Relaxed structures: Sc4As3S

In Sc4As3S, every S atom was replaced by Se or Te. Each began in the structure of Sc4As3S, and the atoms and the lattice relaxed within its symmetry.

Sc4As3Se (Cmmm), held on the lattice of Sc4As3S, relaxed in r2SCAN:
{"group": "Cmmm", "cell": {"a": 7.658, "b": 10.824, "c": 3.828}, "sites": [["As", "2c", 0, 0.5, 0.5], ["As", "4e", 0.25, 0.25, 0], ["Sc", "4g", 0.2429, 0.5, 0], ["Sc", "4j", 0, 0.2531, 0.5], ["Se", "2d", 0, 0, 0.5]]}

Sc4As3Se (Cmmm), held on the lattice of Sc4As3S, relaxed in PBEsol:
{"group": "Cmmm", "cell": {"a": 7.568, "b": 10.697, "c": 3.782}, "sites": [["As", "2c", 0, 0.5, 0.5], ["As", "4e", 0.25, 0.25, 0], ["Sc", "4g", 0.2441, 0.5, 0], ["Sc", "4j", 0, 0.2525, 0.5], ["Se", "2d", 0, 0, 0.5]]}
